Magnetic moments of Tb6Co2In (Immm)

The starting structure is Materials Project mp-1208520.

VASP relaxed the atoms and the lattice in PBE, with PBE PAW potentials (Co, In_d, Tb_3), a 520 eV cutoff, Gaussian smearing of 0.1 eV and 4×4×4 k-points along the computed cell's own vectors. The spins are collinear and spin–orbit coupling is left out, so no moment has an orbital part. An atom's moment is the part within a sphere round it, so the atoms' moments needn't add up to the cell's.

Computing times, on virtual CPUs of a shared server
Method | k-points | Work | Runs | Total CPU time
PBE (VASP) | 4×4×4 | 1 cell of 18 atoms, relaxed | 4 | 6.4 h
A total includes any relaxation, mostly from another method's geometry, and further runs for band edges, spin states, other properties or references, whose cells and meshes can differ.

The 4f electrons of Tb are frozen in the core, as in Tb³⁺, so no computed moment includes theirs. By Hund's rules the free ion has 9 μB, from spin and orbit together, and a crystal's field can lower that. The PBE formation energy is against the pure elements, each relaxed by the same method, and has no fitted corrections. In a test on known compounds, such values lay typically 0.05 eV per atom from measured enthalpies, and over 0.18 in one case of ten. It doesn't show whether the crystal is stable against other compounds.

The crystal is orthorhombic, Immm (No. 71), with a = 9.376 Å, b = 9.729 Å, c = 10.007 Å. These and the sites are of the conventional cell, and the computed one has 18 atoms.

Element | Site | Position | Spin moment in PBE, without the 4f electrons of Tb (μB)
Co | 4g | 0, 0.1600, 0 | 0.00
Co | 4i | 0, 0, 0.3871 | 0.00
In | 2b | 1/2, 0, 0 | 0.00
In | 2d | 0, 1/2, 0 | 0.00
Tb | 8l | 0, 0.2941, 0.2354 | 0.00
Tb | 8n | 0.2860, 0.3157, 0 | 0.00
Tb | 8m | 0.1875, 0, 0.1764 | 0.00

Net spin moment of the 18-atom cell, without the 4f electrons of Tb: PBE gives 0.00 μB
Formation energy: PBE gives −0.258 eV/atom
Volume: PBE gives 25.36 Å³ per atom

In PBE the state given has no atom with a moment of 0.1 μB or more, and no gap or one of under 0.1 eV. Its spins started with sizes of 2.5 μB on Co. The crystal was first relaxed from a start with parallel spins, and two other patterns of signs were then tried at that geometry. Both ended with much the same moments as the first. An order that wasn't tried may lie lower. The relaxation kept the symmetry of the atoms and their starting spins. Any distortions of under 0.02 Å were then averaged out.